Relaxed structures from a DFT study of Al on Ti's site in TiO2 (I41/amd)

They can include metastable forms and reference structures, such as a clean host or a free molecule. Learned potentials proposed many of the starting structures, and made any amorphous part.

A periodic cell (AlO96Ti47, charge +3), relaxed in r2SCAN:
144
Lattice="0 -7.5551 9.58 0 7.5551 9.58 -11.3326 -7.5551 0" pbc="T T T"
O -3.717 -2.824 0.784
Ti -7.312 -4.713 1.102
O -10.301 -5.761 1.517
O -5.601 -4.705 1.555
O -1.877 -0.873 1.614
O -7.689 -4.714 3.01
O -3.79 -4.714 3.181
O 0.001 -0.996 3.236
O -3.785 -0.924 3.187
Ti -9.422 -8.51 3.621
Ti -5.618 -4.717 3.611
Ti -1.912 -0.931 3.606
Ti -9.359 -4.714 3.816
O -5.707 -6.594 3.975
O -5.718 -2.844 3.981
O -1.905 -2.829 3.992
O -1.793 0.968 3.976
O -9.484 -6.61 4.055
O -5.71 -4.718 5.547
O -9.445 -8.518 5.616
O -1.901 -4.726 5.575
O -5.66 -0.95 5.572
O -1.926 -0.93 5.578
O -1.9 2.839 5.561
O -9.393 -4.706 5.657
Ti -9.446 -10.415 5.99
Ti -9.444 -6.679 6.036
Ti -5.699 -6.618 5.977
Ti -9.441 -2.75 6.045
Ti -5.683 -2.819 5.988
Ti -1.916 -2.828 5.977
Ti -5.657 0.939 5.98
Ti -1.895 0.956 5.986
O -7.563 -6.632 6.401
O -3.808 -6.593 6.374
O -3.797 -2.854 6.384
O -7.566 -2.806 6.414
O -0.014 -2.832 6.373
O -3.786 0.963 6.373
O -0.004 0.967 6.386
O -0.002 4.73 6.42
O -9.458 -10.447 7.967
O -9.448 -6.612 7.997
O -5.683 -6.59 7.966
O -1.93 -6.631 7.955
O -5.676 -2.829 7.976
O -1.903 -2.82 7.963
O -9.458 -2.737 8.011
O -5.673 0.939 7.971
O -1.901 0.965 7.956
O -1.887 4.785 7.967
Ti -0.047 -6.543 8.261
Ti -0.01 -2.763 8.328
Ti -0.02 0.983 8.344
Ti -7.572 -10.372 8.357
Ti -7.557 -6.605 8.401
Ti -3.808 -6.617 8.382
Ti -7.547 -2.817 8.406
Ti -3.785 -2.816 8.375
Ti -7.575 0.937 8.361
Ti -3.796 0.947 8.37
Ti -0.021 4.761 8.377
O -0.012 -0.922 8.737
O -7.555 -8.51 8.798
O -3.803 -8.49 8.788
O -7.581 -4.709 8.792
O -3.784 -4.717 8.797
O -7.535 -0.918 8.814
O -3.783 -0.938 8.777
O -3.763 2.846 8.776
O 0 2.871 8.77
O -0.124 -4.746 8.886
O -0.04 6.723 8.935
O -11.26 -10.303 10.331
O -0.014 0.954 10.333
O -7.716 -10.429 10.374
O -7.53 -6.613 10.374
O -3.822 -6.61 10.37
O -7.547 -2.819 10.384
O -3.79 -2.825 10.368
O -7.713 0.993 10.381
O -3.762 0.954 10.355
O -0.02 4.668 10.385
O -11.123 -14.2 10.551
Al -0.312 -4.395 10.648
Ti -3.83 -4.717 10.734
Ti -3.661 2.84 10.73
Ti -7.568 -8.509 10.777
Ti -3.783 -8.495 10.777
Ti -11.298 -4.786 10.779
Ti -7.554 -4.719 10.766
Ti -7.562 -0.931 10.792
Ti -3.782 -0.934 10.765
Ti 0.001 -0.913 10.773
Ti 0.001 6.406 10.884
O -5.679 -8.565 11.174
O -9.447 -8.43 11.186
O -1.928 -4.75 11.195
O -9.442 -4.732 11.183
O -5.673 -4.708 11.203
O -9.445 -1.005 11.224
O -5.679 -0.885 11.176
O -1.89 -0.943 11.166
O -1.864 2.814 11.195
O -11.065 -12.174 12.427
O -0.001 -0.912 12.745
O -7.569 -8.513 12.766
O -7.571 -4.724 12.767
O -3.794 -4.716 12.809
O -3.775 -0.981 12.759
O -7.556 -0.918 12.782
O 0.001 2.829 12.768
Ti -1.886 -0.957 13.149
Ti -9.451 -8.478 13.159
Ti -5.682 -8.501 13.163
Ti -9.456 -4.718 13.177
Ti -5.736 -4.719 13.201
Ti -2.02 -4.737 13.156
Ti -5.659 -0.945 13.168
Ti -1.878 2.837 13.199
O -1.759 -2.867 13.536
O -9.491 -10.376 13.61
O -9.443 -6.605 13.587
O -5.688 -6.613 13.575
O -9.428 -2.838 13.589
O -5.69 -2.829 13.578
O -1.905 0.938 13.566
O -1.918 -0.961 15.132
O -9.464 -8.476 15.174
O -9.449 -4.726 15.164
O -5.698 -4.721 15.167
O -5.654 -0.936 15.152
Ti -1.961 0.927 15.537
Ti -9.423 -6.595 15.567
Ti -5.664 -2.828 15.566
Ti -1.891 -2.839 15.559
O -7.565 -6.63 15.971
O -3.775 -2.853 15.96
O -7.559 -2.82 15.974
O -0.026 0.959 15.968
O -9.463 -6.558 17.556
O -5.668 -2.809 17.557
Ti -3.791 -2.814 17.953
O -7.465 -4.719 18.328

A periodic cell (AlO96Ti47, atomic moments summing to 0.8 μB), relaxed in r2SCAN:
144
Lattice="0 -7.5551 9.58 0 7.5551 9.58 -11.3326 -7.5551 0" pbc="T T T"
O -3.774 -2.834 0.794
Ti -11.329 -8.469 1.208
Ti -7.598 -4.725 1.187
O -5.671 -4.721 1.602
O -1.887 -0.93 1.601
O -11.33 -8.518 3.196
O -7.586 -4.723 3.163
O -3.784 -4.724 3.19
O -3.774 -0.956 3.185
Ti -9.443 -8.5 3.601
Ti -9.486 -4.72 3.579
Ti -5.686 -4.721 3.572
Ti -5.664 -0.944 3.592
Ti -1.886 -0.946 3.601
O -9.451 -6.613 3.996
O -5.681 -6.61 3.991
O -5.679 -2.835 3.991
O -1.886 -2.835 4.003
O -1.876 0.941 3.996
O -9.451 -8.502 5.586
O -9.479 -4.722 5.565
O -5.678 -4.722 5.572
O -1.895 -4.722 5.584
O -5.668 -0.944 5.577
O -1.885 -0.946 5.586
O -1.86 2.834 5.566
Ti -9.447 -10.393 5.994
Ti -9.454 -6.61 5.988
Ti -5.673 -6.607 5.983
Ti -9.454 -2.835 5.986
Ti -5.672 -2.838 5.982
Ti -1.888 -2.838 5.994
Ti -1.879 0.946 5.989
O -7.564 -6.601 6.392
O -3.781 -6.609 6.391
O -0.002 -2.854 6.417
O -7.564 -2.838 6.392
O -3.782 -2.832 6.391
O -0.001 0.935 6.404
O -3.77 0.954 6.392
O -0.001 4.737 6.404
O -9.443 -10.4 7.985
O -9.447 -6.621 7.981
O -5.671 -6.614 7.972
O -1.892 -6.608 7.984
O -9.448 -2.827 7.979
O -5.671 -2.835 7.971
O -1.892 -2.845 7.983
O -5.662 0.942 7.971
O -1.886 0.934 7.98
O -1.887 4.727 7.98
Ti -7.555 -10.388 8.377
Ti -7.562 -6.609 8.382
Ti -3.784 -6.611 8.375
Ti -0.002 -6.57 8.397
Ti -0.002 -2.871 8.406
Ti -7.561 -2.835 8.382
Ti -3.783 -2.833 8.376
Ti -7.552 0.944 8.375
Ti -3.776 0.946 8.382
Ti -0.001 0.934 8.408
Ti -0.002 4.736 8.407
O -7.55 -8.5 8.788
O -3.779 -8.501 8.787
O -11.331 -4.721 8.788
O -7.556 -4.722 8.791
O -3.79 -4.723 8.78
O -0.001 -0.973 8.81
O -11.331 -0.915 8.817
O -7.549 -0.946 8.787
O -3.778 -0.944 8.788
O -3.772 2.833 8.791
O -11.331 -12.282 8.864
O -7.566 -10.387 10.374
O -7.558 -6.612 10.373
O -3.771 -6.615 10.374
O 0.001 -2.863 10.44
O -7.559 -2.833 10.373
O -3.766 -2.832 10.373
O -7.559 0.94 10.373
O -3.777 0.943 10.373
O -0.001 0.94 10.37
O 0.001 4.723 10.371
O 0.001 -6.58 10.454
Al -11.33 -12.274 10.779
Ti -11.33 -8.546 10.786
Ti -7.553 -8.498 10.776
Ti -3.775 -8.506 10.776
Ti -11.329 -4.727 10.773
Ti -7.54 -4.724 10.786
Ti -3.732 -4.725 10.766
Ti -7.549 -0.949 10.776
Ti -3.772 -0.944 10.777
Ti -3.786 2.83 10.787
O -9.474 -12.284 11.113
O -1.856 -4.73 11.11
O -9.44 -8.502 11.184
O -5.664 -8.499 11.179
O -9.438 -4.721 11.189
O -5.658 -4.721 11.182
O -9.44 -0.929 11.182
O -5.663 -0.946 11.181
O -1.889 -0.95 11.186
O -1.89 2.833 11.189
O -3.743 -4.723 12.742
O 0 -4.719 12.695
O -11.331 -8.49 12.775
O -7.552 -8.492 12.766
O -11.33 -4.725 12.767
O -7.544 -4.725 12.77
O -7.553 -0.955 12.766
O -3.776 -0.937 12.767
Ti -9.444 -8.497 13.178
Ti -9.44 -4.722 13.169
Ti -5.645 -4.722 13.153
Ti -1.847 -4.722 13.161
Ti -5.665 -0.945 13.172
Ti -1.886 -0.943 13.18
Ti -1.889 2.834 13.169
O -9.448 -10.388 13.573
O -9.441 -6.61 13.583
O -5.645 -6.61 13.571
O -9.44 -2.835 13.584
O -5.648 -2.835 13.572
O -1.881 -2.833 13.575
O -1.886 0.945 13.584
O -9.451 -8.497 15.165
O -9.442 -4.722 15.164
O -5.66 -4.722 15.153
O -5.669 -0.944 15.158
O -1.885 -0.941 15.166
Ti -9.443 -6.608 15.573
Ti -5.659 -6.607 15.562
Ti -5.662 -2.837 15.563
Ti -1.88 -2.833 15.568
Ti -1.887 0.947 15.574
O -7.552 -6.609 15.971
O -7.555 -2.832 15.972
O -3.772 -2.837 15.973
O 0.001 0.968 15.996
O -9.441 -6.608 17.563
O -5.664 -2.836 17.553
Ti -3.777 -2.835 17.962
O -7.54 -4.724 18.359

A periodic cell (AlO96Ti47, charge +2, atomic moments summing to 0.9 μB), relaxed in r2SCAN:
144
Lattice="0 -7.5551 9.58 0 7.5551 9.58 -11.3326 -7.5551 0" pbc="T T T"
O -3.731 -2.819 0.81
Ti -7.641 -4.716 1.215
O -5.696 -4.706 1.598
O -1.839 -0.811 1.61
O -7.577 -4.743 3.188
O -3.797 -4.725 3.188
O -3.763 -0.96 3.18
O -0.002 -1.028 3.243
Ti -9.432 -8.504 3.632
Ti -5.683 -4.725 3.579
Ti -5.66 -0.957 3.59
Ti -1.906 -0.938 3.627
Ti -9.431 -4.744 3.654
O -9.461 -6.621 4.03
O -5.684 -6.62 3.993
O -5.672 -2.841 4
O -1.909 -2.845 3.993
O -1.874 0.937 4.032
O -9.437 -8.516 5.597
O -9.447 -4.725 5.63
O -5.691 -4.728 5.575
O -1.863 -4.744 5.574
O -5.661 -0.955 5.578
O -1.903 -0.958 5.599
O -1.893 2.832 5.63
Ti -9.431 -10.428 5.98
Ti -9.435 -6.631 6.011
Ti -5.702 -6.617 5.968
Ti -1.901 -2.854 5.974
Ti -9.419 -2.837 5.998
Ti -5.665 -2.846 5.988
Ti -5.636 0.938 5.968
Ti -1.902 0.936 6.01
O -7.561 -6.622 6.406
O -3.809 -6.601 6.375
O -3.777 -2.862 6.399
O -7.553 -2.844 6.42
O -0.003 -2.82 6.373
O -3.776 0.932 6.406
O -0.003 0.939 6.402
O -0.001 4.767 6.425
O -1.881 -6.647 7.91
O -9.464 -10.428 7.973
O -9.444 -6.588 7.991
O -5.665 -6.603 7.981
O -1.873 -2.866 7.977
O -9.454 -2.8 8.003
O -5.662 -2.836 7.99
O -5.672 0.953 7.98
O -1.894 0.969 7.993
O -1.883 4.752 7.999
Ti -0.004 -2.626 8.325
Ti -0.003 1.013 8.343
Ti -7.554 -10.392 8.39
Ti -7.551 -6.603 8.404
Ti -3.8 -6.598 8.385
Ti -11.331 -2.876 8.358
Ti -7.547 -2.824 8.403
Ti -3.783 -2.839 8.388
Ti -7.538 0.958 8.384
Ti -3.787 0.951 8.404
O -0.002 -4.839 8.466
O 0.001 -0.879 8.744
O -7.575 -8.501 8.784
O -3.777 -8.489 8.794
O -7.55 -4.713 8.801
O -3.725 -4.727 8.79
O -7.556 -0.932 8.794
O -3.763 -0.947 8.783
O -3.788 2.842 8.8
O 0.001 2.849 8.808
O -0.004 6.622 8.949
O -0.007 -5.508 9.632
O -0.002 -2.826 10.265
O -7.57 -10.39 10.371
O -7.543 -6.61 10.377
O -3.757 -6.595 10.367
O -7.606 -2.819 10.391
O -3.775 -2.837 10.371
O -3.795 0.944 10.377
O -0.006 0.913 10.366
O -7.584 0.961 10.368
O -0.005 4.628 10.445
Ti -7.539 -8.501 10.77
Ti -3.764 -8.482 10.776
Ti -7.518 -4.716 10.783
Ti -3.699 -4.715 10.795
Ti -0.007 -0.95 10.816
Ti -7.574 -0.926 10.776
Ti -3.799 -0.947 10.767
Ti -3.819 2.838 10.782
Ti -0.003 2.714 10.852
Ti -0.001 6.339 10.888
Al -0.004 -4.35 11.134
O -9.521 -12.241 11.24
O -9.444 -8.514 11.178
O -5.649 -8.495 11.173
O -9.44 -4.755 11.191
O -5.643 -4.707 11.179
O -1.819 -4.681 11.24
O -1.894 -0.965 11.173
O -5.689 -0.939 11.173
O -9.498 -0.818 11.188
O -1.899 2.801 11.191
O -7.541 -8.517 12.752
O -7.54 -4.727 12.769
O -3.762 -4.747 12.768
O -7.575 -0.959 12.759
O -3.796 -0.96 12.75
O -0.004 -0.992 12.754
O -0.003 2.791 12.783
O -0.003 -4.639 12.892
Ti -9.418 -8.533 13.155
Ti -9.423 -4.726 13.154
Ti -5.657 -4.725 13.161
Ti -1.911 -4.732 13.234
Ti -5.677 -0.957 13.17
Ti -1.922 -0.973 13.162
Ti -1.917 2.829 13.156
O -9.405 -6.631 13.541
O -1.93 0.926 13.54
O -9.411 -10.395 13.602
O -5.653 -6.62 13.574
O -9.426 -2.849 13.57
O -5.662 -2.841 13.579
O -1.928 -2.84 13.602
O -9.377 -8.515 15.146
O -1.958 -0.96 15.143
O -9.476 -4.744 15.154
O -5.648 -4.728 15.155
O -5.679 -0.955 15.156
Ti -9.347 -6.636 15.489
Ti -1.991 0.934 15.496
Ti -5.669 -2.845 15.567
Ti -1.916 -2.827 15.584
O -0.001 0.759 15.799
O -7.529 -6.598 15.957
O -7.56 -2.858 15.977
O -3.786 -2.841 15.998
O -9.457 -6.648 17.494
Ti -11.331 -6.878 17.618
O -5.675 -2.835 17.57
Ti -3.789 -2.825 17.982
O -7.608 -4.725 18.371

A periodic cell (AlO48Ti23, charge +2, atomic moments summing to 0.9 μB), relaxed in r2SCAN:
72
Lattice="0 0 9.58 -7.5551 7.5551 0 -9.4438 -1.8888 4.79" pbc="T T T"
Ti -3.795 2.845 1.183
Ti -7.503 6.467 1.277
O -5.676 2.874 1.626
O -9.402 6.754 1.593
O -7.565 2.778 3.197
O -3.758 2.836 3.196
O -11.308 6.625 3.17
O -7.528 6.569 3.217
Ti -5.656 -0.956 3.584
Ti -5.692 2.835 3.588
Ti -9.458 2.872 3.59
Ti -9.428 6.635 3.585
O -5.607 0.943 3.966
O -1.772 0.983 3.981
O -13.203 4.727 4
O -9.44 4.74 3.981
O -5.645 4.699 4.04
O -9.571 0.938 4.128
O -5.711 -0.935 5.569
O -13.168 2.829 5.571
O -5.848 2.787 5.6
O -9.367 2.909 5.586
O -9.454 6.657 5.557
O -9.034 -0.932 5.679
Ti -5.462 0.931 5.92
Ti -1.814 0.98 5.939
Al -9.682 1.235 5.948
Ti -13.197 4.714 5.988
Ti -5.677 4.67 6.014
Ti -9.438 4.769 5.997
O -8.202 0.019 6.179
O -11.351 0.887 6.369
O -3.736 0.998 6.358
O -15.069 4.625 6.432
O -11.322 4.753 6.399
O -7.557 4.815 6.435
O -5.89 0.928 7.76
O -9.353 1.145 7.795
O -1.924 0.96 7.979
O -13.205 4.735 7.99
O -9.436 4.775 7.986
O -5.676 4.772 8
Ti -11.354 0.975 8.347
Ti -3.763 0.953 8.39
Ti -15.069 4.699 8.41
Ti -11.323 4.743 8.39
Ti -7.561 4.775 8.392
Ti -7.623 0.944 8.524
O -7.603 -0.964 8.838
O -3.864 2.829 8.775
O -11.312 2.852 8.778
O -7.533 2.873 8.823
O -11.38 6.642 8.773
O -7.585 6.719 8.916
O -11.297 0.963 10.342
O -3.835 0.956 10.336
O -7.568 0.941 10.388
O -15.086 4.696 10.408
O -11.295 4.744 10.376
O -7.589 4.71 10.414
Ti -7.489 -1.028 10.794
Ti -11.335 2.843 10.774
Ti -7.563 2.823 10.801
Ti -11.287 6.624 10.779
O -9.43 -0.905 11.216
O -5.65 -0.945 11.179
O -13.232 2.776 11.178
O -9.446 2.829 11.195
O -7.55 -0.916 12.776
O -11.34 2.838 12.759
Ti -9.447 -0.853 13.118
Ti -13.226 2.841 13.165

A periodic cell (AlO48Ti23, charge +3), relaxed in HSE06:
72
Lattice="0 0 9.58 -7.5551 7.5551 0 -9.4438 -1.8888 4.79" pbc="T T T"
Ti -3.888 2.874 1.179
Ti -7.518 6.487 1.242
O -5.706 2.889 1.648
O -9.409 6.698 1.603
O -7.632 2.806 3.186
O -11.296 6.649 3.177
O -7.534 6.605 3.197
O -3.908 2.847 3.272
Ti -5.616 -0.962 3.606
Ti -5.842 2.85 3.638
Ti -9.525 2.952 3.574
Ti -9.411 6.676 3.588
O -9.561 0.948 4.031
O -5.63 0.947 4.001
O -1.762 1.026 4
O -13.229 4.728 4.026
O -9.433 4.777 3.982
O -5.72 4.711 4.06
O -9.584 2.921 5.528
O -9.424 6.669 5.547
O -5.623 -0.927 5.578
O -13.213 2.844 5.584
O -5.828 2.784 5.613
O -9.284 -0.829 5.78
Al -9.873 1.192 5.755
Ti -5.37 0.929 5.89
Ti -1.767 0.973 5.949
Ti -13.213 4.721 6.011
Ti -5.701 4.681 6.022
Ti -9.478 4.767 5.987
O -8.085 -0.254 6.28
O -3.681 0.991 6.353
O -15.097 4.702 6.434
O -11.344 4.789 6.426
O -7.594 4.762 6.437
O -11.398 0.968 6.555
O -8.551 0.872 7.021
O -5.691 0.941 7.834
O -1.873 0.944 7.98
O -13.227 4.708 7.996
O -5.708 4.72 7.998
O -9.458 4.767 7.975
Ti -3.664 0.94 8.436
Ti -11.652 0.984 8.442
Ti -15.102 4.712 8.413
Ti -11.346 4.738 8.395
Ti -7.607 4.787 8.37
Ti -7.311 0.956 8.595
O -11.286 2.823 8.785
O -7.66 2.807 8.815
O -3.808 2.846 8.83
O -11.34 6.637 8.802
O -7.559 -0.935 8.877
O -7.572 6.697 8.894
O -3.79 0.966 10.349
O -11.367 0.972 10.383
O -7.432 0.955 10.437
O -15.113 4.705 10.409
O -11.326 4.735 10.359
O -7.571 4.714 10.378
Ti -7.452 -1.039 10.813
Ti -11.366 2.85 10.78
Ti -7.624 2.83 10.788
Ti -11.279 6.611 10.784
O -5.629 -0.973 11.211
O -9.393 -0.875 11.228
O -13.269 2.803 11.199
O -9.474 2.837 11.18
O -11.373 2.88 12.739
O -7.523 -0.934 12.793
Ti -9.378 -0.867 13.107
Ti -13.269 2.862 13.172

A periodic cell (AlO48Ti23, charge +2, net moment 1 μB), relaxed in HSE06:
72
Lattice="0 0 9.58 -7.5551 7.5551 0 -9.4438 -1.8888 4.79" pbc="T T T"
Ti -3.704 2.84 1.234
Ti -7.54 6.291 1.294
O -5.663 2.782 1.649
O -9.382 6.727 1.604
O -7.57 2.768 3.212
O -3.776 2.804 3.2
O -7.546 6.547 3.217
O -11.313 6.625 3.167
Ti -5.634 -0.953 3.607
Ti -5.662 2.801 3.602
Ti -9.45 3.076 3.567
Ti -9.44 6.727 3.589
O -9.453 0.803 3.707
O -5.694 0.917 4.031
O -1.892 0.977 4.02
O -13.185 4.72 4.024
O -5.662 4.682 4.015
O -9.43 4.802 3.969
O -9.459 0.157 4.845
O -9.44 2.883 5.486
O -5.703 -0.948 5.584
O -13.264 2.831 5.593
O -5.694 2.814 5.595
O -9.521 6.615 5.56
Ti -5.773 0.927 6.012
Ti -2.02 0.969 5.986
Ti -13.222 4.719 5.991
Ti -5.635 4.669 6.002
Ti -9.466 4.786 6.028
Al -9.461 1.35 6.348
O -3.823 0.96 6.405
O -11.336 4.724 6.42
O -7.554 4.742 6.444
O -15.148 4.762 6.4
O -11.293 1.038 6.476
O -7.627 0.979 6.471
O -1.883 0.899 7.925
O -5.678 0.923 7.985
O -13.226 4.702 7.961
O -9.442 4.692 7.97
O -5.67 4.708 7.993
O -9.451 1.04 8.105
Ti -7.552 0.884 8.42
Ti -11.367 0.997 8.447
Ti -3.804 0.963 8.395
Ti -7.535 4.601 8.363
Ti -15.091 4.67 8.393
Ti -11.35 4.739 8.408
O -7.532 -0.983 8.799
O -7.505 2.806 8.84
O -3.735 2.829 8.815
O -11.334 6.615 8.806
O -11.384 2.859 8.851
O -7.554 6.588 8.95
O -11.333 0.947 10.414
O -7.582 0.872 10.4
O -3.748 0.959 10.364
O -7.567 4.602 10.447
O -15.036 4.672 10.352
O -11.286 4.745 10.39
Ti -7.445 -1.035 10.748
Ti -7.522 2.671 10.85
Ti -11.321 2.854 10.812
Ti -11.285 6.631 10.772
O -9.44 -1.153 11.067
O -5.629 -0.94 11.192
O -13.215 2.818 11.231
O -9.443 2.833 11.212
O -7.555 -1.024 12.72
Ti -9.434 -1.248 12.847
O -11.316 2.838 12.794
Ti -13.217 2.826 13.2

A periodic cell (AlO48Ti23, charge +1), relaxed in HSE06:
72
Lattice="0 0 9.58 -7.5551 7.5551 0 -9.4438 -1.8888 4.79" pbc="T T T"
Ti -3.698 2.836 1.223
Ti -7.55 6.316 1.272
O -5.658 2.79 1.635
O -9.392 6.701 1.609
O -7.553 2.816 3.194
O -3.78 2.794 3.197
O -7.55 6.549 3.217
O -11.316 6.598 3.167
Ti -5.648 -0.955 3.594
Ti -5.661 2.808 3.594
Ti -9.452 2.945 3.59
Ti -9.445 6.669 3.599
O -9.462 0.826 3.72
O -5.699 0.92 4.019
O -1.899 0.949 4.008
O -13.19 4.719 4.026
O -9.433 4.735 3.985
O -5.647 4.695 4.012
O -9.459 0.033 4.936
O -9.439 2.842 5.516
O -5.698 -0.949 5.579
O -13.272 2.832 5.583
O -5.685 2.822 5.582
O -9.491 6.595 5.555
Ti -5.754 0.93 6.005
Ti -1.988 0.951 5.977
Ti -13.224 4.719 5.988
Ti -9.463 4.742 6
Ti -5.641 4.676 5.992
Al -9.455 1.25 6.289
O -3.817 0.961 6.392
O -11.333 4.714 6.411
O -7.558 4.731 6.436
O -15.146 4.764 6.402
O -7.585 1.015 6.477
O -11.32 1.061 6.478
O -1.908 0.834 7.905
O -5.662 0.919 7.984
O -13.223 4.697 7.957
O -9.441 4.707 7.968
O -5.675 4.722 7.987
O -9.448 0.977 8.064
Ti -7.539 0.902 8.401
Ti -11.36 0.972 8.431
Ti -3.784 0.952 8.382
Ti -7.543 4.638 8.359
Ti -15.099 4.689 8.387
Ti -11.344 4.726 8.402
O -7.529 -0.974 8.789
O -11.361 2.846 8.84
O -7.523 2.826 8.83
O -3.727 2.828 8.803
O -11.348 6.601 8.808
O -7.552 6.635 8.97
O -15.074 4.685 10.35
O -11.355 0.94 10.398
O -7.55 0.891 10.386
O -3.737 0.954 10.357
O -7.579 4.62 10.434
O -11.282 4.73 10.382
Ti -7.483 -1.021 10.755
Ti -7.517 2.685 10.839
Ti -11.319 2.84 10.806
Ti -11.299 6.624 10.769
O -9.439 -1.024 11.095
O -5.628 -0.934 11.18
O -13.225 2.822 11.218
O -9.445 2.781 11.219
O -7.531 -1.063 12.7
O -11.335 2.868 12.777
Ti -9.437 -1.099 12.937
Ti -13.216 2.828 13.192

A periodic cell (AlO48Ti23, charge -1), relaxed in HSE06:
72
Lattice="0 0 9.58 -7.5551 7.5551 0 -9.4438 -1.8888 4.79" pbc="T T T"
Ti -3.704 2.823 1.192
Ti -7.561 6.684 1.2
O -5.668 2.839 1.619
O -9.45 6.612 1.62
O -7.551 2.825 3.178
O -3.756 2.829 3.157
O -11.331 6.594 3.176
O -7.557 6.603 3.185
Ti -5.67 -0.94 3.591
Ti -9.441 2.796 3.624
Ti -5.656 2.835 3.57
Ti -9.445 6.6 3.616
O -5.654 0.947 3.999
O -1.888 0.941 4.005
O -13.216 4.721 4.008
O -9.44 4.702 4.027
O -5.652 4.721 4.008
O -9.44 0.945 4.075
O -9.451 -0.936 5.609
O -5.672 -0.948 5.563
O -13.225 2.837 5.562
O -9.443 2.823 5.61
O -5.67 2.838 5.564
O -9.446 6.612 5.565
Al -9.443 0.943 5.988
Ti -5.739 0.95 5.984
Ti -1.904 0.927 5.987
Ti -9.434 4.644 5.99
Ti -13.22 4.72 5.986
Ti -5.669 4.718 5.987
O -11.324 0.947 6.368
O -7.563 0.948 6.368
O -3.776 0.949 6.411
O -15.107 4.727 6.414
O -11.335 4.727 6.412
O -7.55 4.734 6.411
O -9.444 0.939 7.903
O -5.687 0.94 7.947
O -1.892 0.941 7.968
O -13.22 4.715 7.967
O -9.44 4.718 7.975
O -5.666 4.722 7.966
Ti -11.296 0.938 8.352
Ti -3.79 0.942 8.361
Ti -7.594 0.951 8.352
Ti -15.114 4.727 8.385
Ti -11.332 4.718 8.385
Ti -7.556 4.733 8.404
O -7.555 -0.944 8.799
O -11.319 2.832 8.8
O -7.548 2.837 8.795
O -3.777 2.829 8.79
O -11.335 6.611 8.796
O -7.548 6.63 8.816
O -11.324 0.944 10.346
O -7.576 0.945 10.344
O -3.788 0.939 10.354
O -15.118 4.724 10.358
O -11.336 4.721 10.357
O -7.564 4.721 10.355
Ti -7.569 -0.929 10.778
Ti -11.316 2.814 10.777
Ti -7.539 2.849 10.777
Ti -11.327 6.612 10.777
O -9.445 -0.926 11.213
O -5.668 -0.935 11.199
O -13.22 2.836 11.197
O -9.444 2.826 11.213
O -7.556 -0.94 12.756
O -11.331 2.818 12.757
Ti -9.45 -0.909 13.205
Ti -13.22 2.831 13.171

A periodic cell (AlO48Ti23, net moment 1 μB), relaxed in HSE06:
72
Lattice="0 0 9.58 -7.5551 7.5551 0 -9.4438 -1.8888 4.79" pbc="T T T"
Ti -3.706 2.823 1.189
Ti -7.559 6.488 1.238
O -5.671 2.832 1.618
O -9.424 6.685 1.599
O -3.753 2.831 3.15
O -7.553 2.806 3.179
O -7.557 6.526 3.203
O -11.32 6.591 3.158
Ti -5.655 -0.945 3.588
Ti -9.442 2.797 3.609
Ti -5.652 2.832 3.567
Ti -9.444 6.607 3.623
O -5.648 0.943 3.994
O -1.871 0.947 4.005
O -13.204 4.72 4.004
O -9.454 4.7 4.015
O -5.638 4.715 4.007
O -9.447 0.907 4.093
O -5.66 -0.948 5.554
O -13.232 2.837 5.566
O -9.44 2.843 5.595
O -5.692 2.833 5.566
O -9.454 6.621 5.555
O -9.448 -0.898 5.789
Ti -5.751 0.938 5.973
Ti -1.945 0.942 5.973
Al -9.452 1.033 6.014
Ti -13.211 4.721 5.98
Ti -9.446 4.667 5.979
Ti -5.657 4.7 5.982
O -11.312 0.916 6.356
O -7.588 0.904 6.356
O -3.787 0.955 6.395
O -11.337 4.728 6.406
O -7.554 4.747 6.413
O -15.127 4.777 6.398
O -5.696 0.948 7.933
O -9.446 1.012 7.927
O -1.899 0.942 7.965
O -13.227 4.713 7.955
O -9.44 4.732 7.968
O -5.669 4.736 7.963
Ti -7.599 0.953 8.35
Ti -3.806 0.95 8.356
Ti -11.303 0.95 8.362
Ti -15.108 4.726 8.388
Ti -11.333 4.723 8.384
Ti -7.557 4.733 8.366
O -7.575 -0.946 8.797
O -11.336 2.842 8.798
O -7.541 2.845 8.795
O -3.783 2.832 8.786
O -11.348 6.615 8.789
O -7.551 6.66 8.869
O -11.329 0.949 10.342
O -7.568 0.936 10.339
O -3.801 0.945 10.343
O -15.113 4.724 10.354
O -11.305 4.731 10.359
O -7.57 4.698 10.37
Ti -7.526 -0.958 10.766
Ti -11.315 2.828 10.776
Ti -7.533 2.783 10.783
Ti -11.317 6.625 10.762
O -9.444 -0.921 11.215
O -5.66 -0.938 11.183
O -13.22 2.838 11.193
O -9.44 2.809 11.209
O -7.546 -0.95 12.752
O -11.331 2.807 12.754
Ti -9.452 -0.903 13.096
Ti -13.219 2.831 13.169
